Relaxed structures from a DFT study of interstitial P in LiTaO3 (R3c)

They can include metastable forms and reference structures, such as a clean host or a free molecule. Learned potentials proposed many of the starting structures, and made any amorphous part.

A periodic cell (Li38O114PTa38, charge -1), relaxed in r2SCAN:
191
Lattice="7.706 10.3812 4.6005 12.8434 -1.483 -4.6005 -5.1374 11.8642 -4.6005" pbc="T T T"
Li 7.743 10.374 -9.17
O 6.139 10.559 -7.508
O 8.621 11.674 -7.5
O 8.306 8.956 -7.411
Li 5.131 8.912 -6.86
Li 10.26 8.905 -6.92
Li 7.715 13.357 -6.856
Ta 10.271 5.939 -6.195
Ta 7.703 10.391 -6.155
Ta 2.629 10.464 -6.166
Ta 10.276 14.821 -6.189
O 12.192 3.034 -5.235
O 9.282 4.619 -5.214
O 6.787 5.737 -5.219
O 11.918 5.745 -5.218
O 4.475 7.484 -5.206
O 9.638 7.479 -5.217
O 1.624 9.132 -5.183
O 6.707 9.075 -5.178
O 11.843 9.073 -5.212
O 4.268 10.217 -5.21
O 9.354 10.216 -5.19
O 7.039 11.931 -5.202
O 12.193 11.929 -5.214
O 1.924 11.953 -5.204
O 4.141 13.503 -5.219
O 9.268 13.506 -5.221
O 6.792 14.621 -5.222
O 11.917 14.636 -5.214
O 9.637 16.366 -5.237
O 11.853 17.949 -5.238
O -0.946 10.221 -5.129
Li 10.273 2.981 -4.569
Li 7.71 7.417 -4.574
Li 12.837 7.43 -4.57
Li -0.008 11.893 -4.56
Li 10.284 11.887 -4.555
Li 7.701 16.31 -4.585
Li 12.867 16.322 -4.553
Li 2.557 7.432 -4.537
Li 5.152 11.892 -4.526
Ta 10.305 0.006 -3.898
Ta 7.71 4.454 -3.879
Ta 12.833 4.452 -3.897
Ta -0.006 8.946 -3.869
Ta 5.131 8.919 -3.868
Ta 10.268 8.914 -3.887
Ta -2.588 13.335 -3.891
Ta 7.709 13.339 -3.874
Ta 2.571 13.367 -3.861
Ta 12.857 13.369 -3.878
Ta 10.327 17.78 -3.908
Ta 15.425 17.811 -3.845
O 13.513 6.001 -2.962
O 6.183 16.408 -2.987
O 3.32 17.527 -3.028
O 8.68 -0.155 -2.893
O 10.948 1.542 -2.94
O 5.839 1.608 -2.927
O 8.714 3.124 -2.93
O 13.832 3.142 -2.92
O 3.592 3.157 -2.908
O 11.19 4.234 -2.949
O 6.069 4.282 -2.908
O 3.213 6.007 -2.919
O 8.345 5.997 -2.943
O 1.017 7.609 -2.91
O 6.121 7.57 -2.928
O 11.275 7.61 -2.91
O -1.639 8.702 -2.911
O 3.49 8.721 -2.902
O 8.634 8.705 -2.896
O 13.756 8.708 -2.899
O 5.785 10.435 -2.891
O 10.931 10.422 -2.891
O 16.061 10.45 -2.917
O 0.667 10.452 -2.889
O -1.568 12.046 -2.906
O 3.576 12.033 -2.912
O 8.715 12.016 -2.915
O 13.853 12.039 -2.925
O 6.061 13.144 -2.908
O 11.199 13.143 -2.915
O 0.926 13.159 -2.905
O 16.33 13.168 -2.93
O 8.388 14.836 -2.901
O -1.94 14.904 -2.927
O 3.226 14.87 -2.892
O 13.498 14.89 -2.914
O 0.933 16.462 -2.893
O 11.306 16.454 -2.934
O 16.378 16.473 -2.864
O 8.715 17.485 -2.921
O 13.715 17.622 -2.897
O 10.887 19.331 -2.904
Li 7.721 1.523 -2.252
Li 5.117 5.942 -2.25
Li 10.28 5.924 -2.264
Li 15.422 5.935 -2.275
Li 0.014 5.959 -2.283
Li 7.7 10.39 -2.255
Li -0.029 14.828 -2.26
Li 5.156 14.827 -2.274
Li 10.301 14.839 -2.254
Li 2.572 10.402 -2.237
Li 12.865 10.403 -2.247
Li 15.404 14.833 -2.245
O 5.341 18.769 -2.127
Li 8.302 19.134 -2.112
Ta 10.289 2.943 -1.593
Ta 0.003 2.991 -1.593
Ta 5.146 3.001 -1.561
Ta 12.848 7.345 -1.596
Ta 2.557 7.44 -1.57
Ta 7.659 7.406 -1.597
Ta 17.989 7.444 -1.572
Ta 0 11.881 -1.565
Ta 5.132 11.877 -1.557
Ta 10.284 11.883 -1.581
Ta 15.415 11.874 -1.572
Ta 2.557 16.337 -1.595
Ta 7.719 16.285 -1.603
Ta 12.854 16.352 -1.577
Ta 5.161 20.788 -1.634
O 11.814 5.966 -0.814
O 9.297 7.127 -0.663
O 1.936 0.135 -0.625
O 4.167 1.702 -0.574
O 1.642 2.799 -0.623
O 6.799 2.792 -0.6
O 4.481 4.532 -0.623
O 9.601 4.454 -0.647
O 1.563 6.097 -0.632
O 6.661 6.094 -0.63
O 4.204 7.236 -0.606
O 14.484 7.194 -0.61
O 7.067 8.948 -0.607
O 1.917 8.971 -0.608
O 17.31 8.967 -0.616
O 9.271 10.547 -0.621
O 19.557 10.547 -0.637
O 4.129 10.558 -0.605
O 14.399 10.573 -0.629
O 1.646 11.683 -0.601
O 6.785 11.665 -0.605
O 11.941 11.663 -0.624
O 17.07 11.678 -0.627
O 4.487 13.415 -0.616
O 9.64 13.388 -0.602
O 14.768 13.42 -0.631
O 1.556 15.005 -0.62
O 6.693 14.992 -0.627
O 11.847 15.002 -0.617
O 9.372 16.084 -0.627
O 4.219 16.155 -0.64
O 7.207 17.836 -0.605
O 1.946 17.877 -0.615
O 1.591 20.594 -0.562
O 12.197 8.899 -0.543
Li 10.191 8.848 -0.415
O 4.053 19.689 -0.396
Li 5.171 17.947 -0.323
Li 2.567 4.461 0.043
Li 7.679 4.467 0.031
Li 5.132 8.914 0.05
Li 2.569 13.369 0.046
Li 7.704 13.359 0.043
Li 12.852 13.38 0.04
Li 15.362 8.923 0.053
Ta 5.119 5.946 0.738
Ta 10.206 5.853 0.698
Ta 2.552 10.397 0.743
Ta 7.719 10.388 0.727
Ta 5.129 14.872 0.718
Ta 10.294 14.854 0.718
Ta 12.829 10.463 0.779
P 11.574 7.664 1.31
O 3.466 5.749 1.675
O 5.782 7.479 1.688
O 3.561 9.073 1.687
O 8.699 9.063 1.711
O 13.954 9.188 1.692
O 6.058 10.188 1.683
O 8.344 11.929 1.675
O 6.135 13.538 1.671
O 8.633 14.636 1.673
O 5.798 16.369 1.697
O 11.243 10.437 1.797
Li 7.698 7.393 2.326
Li 5.138 11.893 2.32
Li 10.248 11.963 2.391

A periodic cell (Li38O114PTa38, charge +1), relaxed in r2SCAN:
191
Lattice="7.706 10.3812 4.6005 12.8434 -1.483 -4.6005 -5.1374 11.8642 -4.6005" pbc="T T T"
Li 7.669 10.381 -9.145
O 8.355 8.956 -7.491
O 6.159 10.53 -7.53
O 8.631 11.691 -7.47
Li 5.134 8.89 -6.869
Li 10.288 8.903 -6.932
Li 7.716 13.344 -6.84
Ta 10.259 5.899 -6.187
Ta 2.623 10.446 -6.16
Ta 7.69 10.373 -6.177
Ta 10.269 14.831 -6.169
O 12.172 2.991 -5.273
O 11.839 17.955 -5.251
O 9.259 4.58 -5.23
O 6.778 5.693 -5.23
O 11.911 5.716 -5.223
O 9.622 7.44 -5.208
O 4.49 7.468 -5.215
O 6.723 9.045 -5.197
O 1.622 9.116 -5.164
O 11.831 9.054 -5.24
O 4.273 10.194 -5.213
O 9.359 10.198 -5.201
O 1.92 11.931 -5.202
O 7.044 11.898 -5.205
O 12.175 11.913 -5.206
O 4.128 13.487 -5.229
O 9.26 13.512 -5.215
O 6.776 14.597 -5.227
O 11.909 14.63 -5.201
O 9.63 16.363 -5.24
O -0.955 10.218 -5.121
Li 12.835 7.398 -4.788
Li 10.239 2.937 -4.598
Li 7.688 7.364 -4.596
Li 10.268 11.903 -4.58
Li 7.73 16.268 -4.59
Li 12.855 16.324 -4.56
Li 2.577 7.42 -4.539
Li -0.001 11.902 -4.535
Li 5.141 11.873 -4.529
Ta 12.81 4.327 -3.981
Ta 10.28 -0.017 -3.904
Ta 7.688 4.414 -3.886
Ta 0.003 8.923 -3.851
Ta 5.136 8.907 -3.875
Ta 10.26 8.906 -3.949
Ta 2.58 13.35 -3.856
Ta 7.682 13.325 -3.877
Ta 12.864 13.366 -3.892
Ta 10.325 17.792 -3.902
Ta 15.416 17.8 -3.863
Ta -2.579 13.391 -3.836
O 11.184 4.181 -3
O 13.598 5.919 -3.046
O 8.326 5.963 -2.961
O 11.318 16.452 -2.953
O 8.688 -0.166 -2.867
O 10.951 1.514 -2.949
O 5.805 1.563 -2.904
O 3.586 3.128 -2.926
O 8.703 3.083 -2.948
O 13.843 3.106 -2.939
O 6.048 4.239 -2.913
O 3.225 5.988 -2.928
O 1.007 7.581 -2.916
O 6.146 7.561 -2.928
O 11.283 7.612 -2.906
O -1.64 8.673 -2.907
O 3.497 8.686 -2.911
O 8.674 8.694 -2.864
O 13.74 8.696 -2.872
O 0.653 10.431 -2.883
O 5.78 10.415 -2.891
O 16.036 10.409 -2.907
O -1.569 12.047 -2.915
O 3.565 12.011 -2.917
O 8.714 12.004 -2.927
O 13.85 12.02 -2.938
O 0.917 13.143 -2.909
O 6.039 13.129 -2.919
O 11.206 13.105 -2.906
O 16.318 13.122 -2.9
O 8.334 14.841 -2.903
O -1.9 14.906 -2.906
O 3.22 14.859 -2.898
O 13.494 14.875 -2.912
O 0.978 16.466 -2.909
O 6.143 16.492 -2.945
O 16.401 16.466 -2.898
O 3.433 17.534 -2.944
O 8.728 17.467 -2.9
O 13.762 17.599 -2.897
O 10.898 19.324 -2.905
O 10.921 10.347 -2.837
Li 10.259 5.893 -2.372
Li 12.864 10.421 -2.368
Li 0.004 5.931 -2.346
Li 5.125 5.929 -2.27
Li 15.513 5.894 -2.271
Li 7.7 10.378 -2.257
Li 10.292 14.832 -2.282
Li 15.399 14.823 -2.257
Li 7.711 1.503 -2.214
Li 2.57 10.368 -2.244
Li 0.023 14.846 -2.25
Li 5.127 14.827 -2.24
Li 8.246 19.05 -1.98
Ta 12.903 7.154 -1.795
Ta 0.023 2.913 -1.628
Ta 10.283 2.902 -1.624
Ta 2.573 7.404 -1.573
Ta 7.666 7.374 -1.604
Ta 18.003 7.443 -1.591
Ta 15.377 11.836 -1.579
Ta 0 11.893 -1.573
Ta 5.124 11.857 -1.556
Ta 10.254 11.876 -1.589
Ta 7.699 16.279 -1.583
Ta 12.838 16.32 -1.578
Ta 2.585 16.351 -1.594
Ta 5.122 3.005 -1.54
Ta 5.112 20.879 -1.47
Li 10.193 8.872 -1.058
O 11.841 5.829 -0.964
O 9.562 4.427 -0.694
O 1.562 6.05 -0.671
O 9.369 7.128 -0.744
O 14.314 10.499 -0.661
O 7.124 17.884 -0.667
O 4.116 1.667 -0.608
O 1.642 2.781 -0.61
O 6.772 2.761 -0.602
O 4.474 4.523 -0.614
O 6.688 6.065 -0.619
O 4.213 7.216 -0.607
O 14.43 7.166 -0.609
O 1.911 8.937 -0.62
O 7.084 8.909 -0.588
O 17.309 8.935 -0.602
O 4.103 10.54 -0.606
O 9.239 10.53 -0.63
O 19.548 10.524 -0.643
O 11.894 11.562 -0.598
O 17.031 11.628 -0.62
O 1.625 11.658 -0.59
O 6.759 11.671 -0.613
O 4.469 13.399 -0.615
O 9.635 13.38 -0.609
O 14.733 13.362 -0.617
O 1.546 15 -0.629
O 6.679 14.984 -0.619
O 11.825 14.988 -0.63
O 4.213 16.113 -0.611
O 9.339 16.088 -0.604
O 1.934 17.866 -0.603
O 1.621 20.566 -0.579
O 1.847 0.118 -0.548
O 4.152 19.488 -0.529
O 11.985 8.56 -0.274
Li 2.577 4.465 0.044
Li 5.127 8.914 0.041
Li 15.33 8.87 0.013
Li 7.695 13.336 0.031
Li 2.544 13.353 0.025
Li 12.815 13.373 0.044
Li 5.169 17.809 0.021
Li 7.668 4.427 0.053
Ta 10.224 5.81 0.568
Ta 5.14 5.946 0.748
Ta 2.544 10.363 0.739
Ta 7.706 10.356 0.725
Ta 5.108 14.818 0.728
Ta 10.278 14.841 0.723
Ta 12.853 10.463 0.795
P 11.861 7.536 1.03
O 8.358 11.953 1.635
O 3.487 5.723 1.681
O 5.799 7.47 1.69
O 10.355 7.589 1.67
O 3.552 9.044 1.687
O 13.977 9.183 1.679
O 6.003 10.194 1.657
O 6.127 13.506 1.678
O 8.628 14.627 1.673
O 5.776 16.36 1.668
O 11.24 10.23 1.814
O 8.561 9.214 1.907
Li 7.77 7.412 2.336
Li 5.114 11.88 2.294
Li 10.285 11.921 2.341

A periodic cell (Li38O114PTa38, charge +3), relaxed in r2SCAN:
191
Lattice="7.706 10.3812 4.6005 12.8434 -1.483 -4.6005 -5.1374 11.8642 -4.6005" pbc="T T T"
Li 7.74 10.425 -9.137
O 8.363 8.932 -7.514
O 6.139 10.55 -7.53
O 8.621 11.656 -7.543
Li 5.138 8.897 -6.913
Li 10.259 8.871 -6.871
Li 7.722 13.363 -6.857
Ta 10.299 5.917 -6.167
Ta 2.541 10.394 -6.199
Ta 7.732 10.4 -6.199
Ta 10.287 14.839 -6.183
O 4.474 7.455 -5.251
O 6.72 9.044 -5.251
O 4.222 10.195 -5.252
O 12.177 2.995 -5.216
O 9.268 4.609 -5.224
O 6.776 5.725 -5.219
O 11.937 5.718 -5.222
O 9.659 7.462 -5.238
O 1.573 9.068 -5.218
O 11.861 9.054 -5.242
O -0.921 10.181 -5.233
O 9.364 10.173 -5.234
O 1.923 11.922 -5.235
O 7.068 11.903 -5.219
O 12.188 11.929 -5.247
O 4.124 13.533 -5.236
O 9.279 13.505 -5.231
O 6.79 14.621 -5.224
O 11.929 14.627 -5.239
O 9.633 16.362 -5.222
O 11.881 17.882 -5.159
Li 10.259 2.983 -4.566
Li 2.542 7.384 -4.603
Li 7.745 7.408 -4.601
Li 12.848 7.39 -4.57
Li 0.009 11.866 -4.603
Li 5.126 11.899 -4.6
Li 10.274 11.855 -4.602
Li 7.702 16.29 -4.586
Li 12.867 16.261 -4.537
Ta 5.137 8.896 -4.031
Ta 7.698 4.422 -3.895
Ta 12.841 4.434 -3.881
Ta -0.018 8.918 -3.896
Ta 10.306 8.892 -3.894
Ta 12.88 13.34 -3.92
Ta -2.581 13.382 -3.921
Ta 2.559 13.377 -3.894
Ta 7.735 13.354 -3.896
Ta 10.286 0.055 -3.836
Ta 10.223 17.778 -3.837
Ta 15.455 17.76 -3.837
O 3.177 5.973 -2.971
O 8.653 8.663 -2.971
O 3.584 12.06 -2.97
O 8.635 -0.188 -2.912
O 5.805 1.511 -2.942
O 10.951 1.554 -2.912
O 3.572 3.107 -2.943
O 8.72 3.125 -2.933
O 13.86 3.122 -2.934
O 6.048 4.246 -2.922
O 11.196 4.252 -2.921
O 8.353 5.973 -2.945
O 13.506 5.967 -2.931
O 0.998 7.578 -2.945
O 6.119 7.64 -2.888
O 11.32 7.577 -2.932
O -1.652 8.684 -2.934
O 3.558 8.68 -2.887
O 13.807 8.671 -2.924
O 0.652 10.438 -2.924
O 5.738 10.377 -2.887
O 10.936 10.438 -2.943
O 16.079 10.417 -2.93
O -1.593 12.015 -2.942
O 8.713 12.013 -2.923
O 13.853 12.022 -2.944
O 6.065 13.145 -2.945
O 16.323 13.133 -2.935
O 0.906 13.151 -2.942
O 11.203 13.169 -2.942
O -1.925 14.885 -2.945
O 3.193 14.913 -2.932
O 8.347 14.885 -2.93
O 13.491 14.884 -2.943
O 16.42 16.436 -2.912
O 1.001 16.518 -2.924
O 6.13 16.468 -2.918
O 11.261 16.47 -2.913
O 3.491 17.611 -2.933
O 8.595 17.607 -2.908
O 13.774 17.587 -2.93
O 10.912 19.321 -2.93
Li 5.102 5.961 -2.399
Li 7.701 10.335 -2.405
Li 2.611 10.397 -2.398
Li 7.737 1.483 -2.269
Li -0.006 5.912 -2.286
Li 10.299 5.935 -2.283
Li 15.392 5.898 -2.27
Li 12.852 10.368 -2.273
Li 0.008 14.843 -2.274
Li 5.123 14.847 -2.283
Li 15.418 14.807 -2.258
Li 10.26 14.856 -2.269
Li 7.685 19.286 -2.258
Ta 5.163 2.879 -1.657
Ta -0.087 11.885 -1.658
Ta 10.339 11.929 -1.658
Ta -0.048 2.962 -1.592
Ta 10.277 2.994 -1.567
Ta 2.509 7.392 -1.625
Ta 7.759 7.372 -1.626
Ta 12.873 7.375 -1.591
Ta 15.417 11.85 -1.582
Ta 5.149 11.932 -1.626
Ta 7.682 16.301 -1.569
Ta 12.849 16.281 -1.599
Ta 2.59 16.358 -1.591
Ta 5.125 20.767 -1.582
Li 5.153 8.918 -1.497
Ta 17.981 7.416 -1.265
O 1.528 6.066 -0.654
O 4.176 7.064 -0.715
O 9.396 7.189 -0.652
O 14.548 7.185 -0.661
O 7.205 8.985 -0.72
O 19.5 10.505 -0.66
O 4.032 10.647 -0.717
O 4.49 13.441 -0.651
O 1.918 17.904 -0.661
O 1.919 0.052 -0.64
O 4.127 1.623 -0.646
O 1.62 2.741 -0.64
O 6.78 2.778 -0.643
O 4.444 4.409 -0.607
O 9.632 4.513 -0.62
O 6.7 6.133 -0.598
O 11.87 6.081 -0.613
O 1.962 8.93 -0.599
O 12.231 8.931 -0.64
O 17.254 8.949 -0.558
O 9.373 10.542 -0.607
O 14.41 10.535 -0.639
O 6.752 11.635 -0.598
O 1.599 11.743 -0.608
O 11.945 11.66 -0.646
O 17.062 11.654 -0.622
O 9.619 13.38 -0.642
O 14.765 13.391 -0.632
O 1.565 15.025 -0.638
O 6.69 14.983 -0.62
O 11.835 14.983 -0.634
O 4.212 16.137 -0.613
O 9.339 16.083 -0.638
O 7.064 17.85 -0.625
O 4.132 19.442 -0.621
O 1.693 20.627 -0.559
Li 2.481 4.423 0.007
Li 7.726 4.464 0.031
Li 10.343 8.835 0.008
Li 2.59 13.437 0.008
Li 7.683 13.356 0.031
Li 12.838 13.351 -0.002
Li 5.162 17.802 0.034
Li 15.358 8.904 0.065
Ta 5.062 5.763 0.582
Ta 7.89 10.399 0.581
Ta 2.462 10.531 0.581
Ta 10.29 5.936 0.72
P 5.138 8.897 0.713
Ta 12.821 10.353 0.68
Ta 5.127 14.842 0.72
Ta 10.255 14.807 0.706
O 5.683 7.607 1.6
O 3.748 9.071 1.599
O 5.984 10.014 1.599
O 3.491 5.75 1.671
O 10.918 7.477 1.665
O 8.688 9.046 1.67
O 13.853 9.055 1.658
O 11.192 10.171 1.655
O 8.313 11.886 1.675
O 6.121 13.497 1.668
O 8.608 14.587 1.667
O 5.792 16.359 1.677
Li 7.743 7.414 2.329
Li 5.121 11.898 2.329
Li 10.26 11.863 2.325

A periodic cell (Li38O114PTa38, charge +5), relaxed in r2SCAN:
191
Lattice="7.706 10.3812 4.6005 12.8434 -1.483 -4.6005 -5.1374 11.8642 -4.6005" pbc="T T T"
Li 7.719 10.391 -9.142
O 8.354 8.952 -7.529
O 6.161 10.555 -7.533
O 8.657 11.687 -7.511
Li 5.159 8.91 -6.938
Li 10.249 8.881 -6.894
Li 7.663 13.346 -6.872
Ta 10.306 5.906 -6.18
Ta 2.561 10.423 -6.173
Ta 7.756 10.423 -6.209
Ta 10.203 14.796 -6.148
Li 2.567 7.415 -5.324
O 11.902 14.641 -5.266
O 12.295 3.05 -5.248
O 9.306 4.588 -5.203
O 6.816 5.714 -5.216
O 11.977 5.718 -5.222
O 9.65 7.431 -5.208
O 4.515 7.464 -5.224
O 11.835 9.044 -5.246
O 1.553 9.079 -5.222
O 6.731 9.067 -5.229
O 9.372 10.149 -5.221
O -0.944 10.194 -5.23
O 4.217 10.194 -5.222
O 1.918 11.944 -5.214
O 7.076 11.912 -5.218
O 12.203 11.899 -5.234
O 4.136 13.513 -5.21
O 9.292 13.502 -5.204
O 6.805 14.594 -5.239
O 9.636 16.358 -5.187
O 11.837 17.964 -5.186
Li 10.247 2.899 -4.62
Li 7.744 7.392 -4.63
Li 12.805 7.42 -4.632
Li -0.001 11.909 -4.63
Li 5.123 11.874 -4.574
Li 7.692 16.304 -4.575
Li 12.855 16.308 -4.574
Li 10.273 11.846 -4.542
Ta 5.235 8.934 -3.977
Ta -0.082 8.966 -3.977
Ta 10.272 -0.01 -3.894
Ta 7.743 4.442 -3.881
Ta 12.788 4.367 -3.938
Ta 10.319 8.857 -3.916
Ta -2.557 13.406 -3.916
Ta 2.554 13.384 -3.88
Ta 12.835 13.354 -3.894
Ta 7.665 13.338 -3.846
Ta 10.273 17.795 -3.796
Ta 15.439 17.766 -3.845
O 13.954 5.911 -3.093
O 10.912 1.549 -2.963
O 3.319 5.936 -2.955
O 0.911 7.504 -2.955
O 11.365 7.516 -2.976
O 3.473 8.806 -2.955
O 13.867 12.02 -2.965
O -1.919 14.982 -2.976
O 3.474 17.573 -2.965
O 8.627 -0.217 -2.935
O 5.789 1.543 -2.892
O 3.585 3.128 -2.925
O 8.745 3.126 -2.923
O 13.852 3.126 -2.932
O 6.087 4.226 -2.919
O 11.263 4.296 -2.881
O 8.34 5.981 -2.904
O 6.112 7.596 -2.92
O -1.654 8.678 -2.925
O 8.642 8.686 -2.937
O 13.76 8.686 -2.93
O 16.067 10.344 -2.883
O 0.637 10.396 -2.92
O 5.773 10.439 -2.926
O 10.928 10.386 -2.911
O -1.57 12.041 -2.937
O 8.712 12.017 -2.93
O 3.57 12.056 -2.919
O 0.924 13.131 -2.901
O 6.042 13.142 -2.891
O 11.196 13.114 -2.933
O 16.314 13.108 -2.924
O 3.193 14.91 -2.925
O 8.338 14.876 -2.925
O 13.477 14.882 -2.936
O 0.924 16.505 -2.883
O 6.148 16.479 -2.935
O 11.257 16.476 -2.855
O 16.421 16.459 -2.891
O 8.639 17.605 -2.854
O 13.77 17.58 -2.924
O 10.924 19.307 -2.854
Li -0.101 5.854 -2.444
Li 5.254 5.884 -2.441
Li 2.549 10.507 -2.445
Li 7.722 1.495 -2.277
Li 7.703 10.41 -2.294
Li 12.861 10.417 -2.272
Li 5.117 14.838 -2.281
Li 10.272 14.804 -2.337
Li 15.414 14.81 -2.277
Li 7.682 19.293 -2.337
Li 10.299 5.935 -2.243
Li -0.017 14.85 -2.243
Ta 2.568 7.416 -2.108
Li 15.411 5.932 -1.729
Ta 0.023 2.899 -1.647
Ta 10.277 2.941 -1.567
Ta 5.144 3.007 -1.579
Ta 7.751 7.469 -1.647
Ta 5.097 11.849 -1.578
Ta 10.285 11.799 -1.609
Ta -0.071 11.877 -1.647
Ta 15.387 11.872 -1.565
Ta 2.587 16.329 -1.565
Ta 7.672 16.285 -1.573
Ta 12.883 16.298 -1.573
Ta 5.073 20.785 -1.609
Ta 18.044 7.37 -1.546
Ta 12.849 7.493 -1.546
O 11.864 6.1 -0.664
O 17.33 8.92 -0.665
O 1.934 0.076 -0.621
O 4.149 1.676 -0.609
O 1.659 2.763 -0.644
O 6.783 2.797 -0.603
O 4.47 4.548 -0.622
O 9.657 4.502 -0.645
O 6.618 6.161 -0.648
O 9.339 7.208 -0.635
O 14.484 7.203 -0.586
O 12.182 8.929 -0.602
O 7.052 8.956 -0.645
O 4.1 10.496 -0.62
O 9.24 10.536 -0.621
O 14.374 10.536 -0.638
O 19.553 10.553 -0.633
O 1.628 11.549 -0.648
O 11.915 11.642 -0.619
O 17.05 11.631 -0.644
O 6.747 11.655 -0.608
O 4.459 13.374 -0.603
O 9.623 13.366 -0.629
O 14.771 13.39 -0.61
O 1.546 15.011 -0.645
O 6.679 14.968 -0.614
O 11.855 14.979 -0.62
O 4.21 16.106 -0.61
O 9.341 16.086 -0.623
O 7.043 17.836 -0.622
O 1.937 17.876 -0.638
O 4.124 19.452 -0.617
O 1.64 20.578 -0.602
O 1.817 6.258 -0.46
O 3.945 7.343 -0.46
O 1.941 8.644 -0.461
Li 2.581 4.414 -0.032
Li 7.781 4.452 0.004
Li 5.159 8.926 -0.03
Li 15.41 8.912 0.027
Li 7.668 13.323 -0.031
Li 2.525 13.408 0.003
Li 12.857 13.352 0.026
Li 5.133 17.782 0.026
Li 10.257 8.904 0.058
P 2.568 7.414 0.578
Ta 10.256 14.727 0.624
Ta 5.235 5.925 0.663
Ta 10.282 5.935 0.707
Ta 7.646 10.362 0.685
Ta 2.524 10.468 0.663
Ta 5.111 14.8 0.72
Ta 12.853 10.42 0.755
O 3.314 6.164 1.509
O 3.277 8.687 1.508
O 5.963 10.126 1.625
O 5.778 7.467 1.67
O 10.893 7.475 1.667
O 8.666 9.07 1.69
O 13.849 9.07 1.677
O 11.186 10.175 1.672
O 8.336 11.9 1.664
O 6.145 13.515 1.699
O 8.658 14.636 1.682
O 5.753 16.343 1.682
Li 7.726 7.379 2.329
Li 10.3 11.851 2.307
Li 5.125 11.84 2.361
